Computed properties of SrCrF6 (P312)

SrCrF6 was built from SrMoF6 (P312) by replacing Mo by Cr.

How was it computed?
Our DFT code relaxed the cell in r2SCAN, with our DFT code's soft PAW datasets, plane waves to 500 eV, Gaussian smearing of 0.02 eV. A copy was also relaxed with the hybrid HSE06 (our DFT code) and PBEsol (VASP).

Computing times, on virtual CPUs of a shared AMD EPYC server
Method | k-points | One run
r2SCAN (our DFT code) | 6×6×5 | 53 s on 1 CPU
PBEsol (VASP) | 6×6×5 | not given
rSCAN (VASP) | 6×6×5 | not given
HSE06 (our DFT code) | 3×3×3 | 53 s on 1 CPU
HISS (our DFT code) | 3×3×3 | 60 s on 1 CPU
HSE06 (VASP) | 3×3×3 | not given
One run is the wall time to compute the 8-atom cell from scratch, at fixed geometry with those k-points, plus any analysis of its bands, orbitals and charges, which differs between methods. Semilocal runs correct the energies, forces and stresses of HSE06 (our DFT code) and HISS (our DFT code) for a coarse k-mesh, and a single run's time leaves them out.

The HSE06 k-mesh is coarse, which can put its gap about 0.1 eV off. Bulk SrCrF6 was computed with parallel spins. At its relaxed geometry under PBEsol, one antiparallel start ends about 30 meV per magnetic atom higher, and no other order was tried.

Where are the atoms?
The crystal is trigonal, P312 (No. 149), with a = 5.322 Å, c = 5.055 Å. Its sites are F 6l (0.0547, 0.3887, 0.289); Sr 1a (0, 0, 0); Cr 1d (1/3, 2/3, 1/2).

What does the calculation predict?
Property | Method and value
Band gap (eV) | r2SCAN gives 0.70, HSE06 gives 3.21, PBEsol gives 0.00
Formation energy (eV/atom) | r2SCAN gives −3.327, HSE06 gives −3.197, PBEsol gives −3.032
Spin moment per atom (μB) | r2SCAN gives 0.25, HSE06 gives 0.25, PBEsol gives 0.25
Volume per atom (Å³) | r2SCAN gives 15.50, HSE06 gives 15.81, PBEsol gives 15.44

In r2SCAN the valence edge is mainly Cr d and F p; the conduction edge is mainly Cr d and F p. The hybrid HISS in our DFT code disagrees on the band gap, giving 4.59 eV. PBEsol+DMFT in the program w2dynamics has no result, as its self-consistent loop didn't settle.

What has been measured?
A sample of this composition has been made, with a cell that fits R-3m (quoted by Siebert et al., 1972).

What is known of its stability?
At 0 K, r2SCAN finds a vibration that is very soft or unstable, though PBEsol finds no imaginary vibration at the zone centre.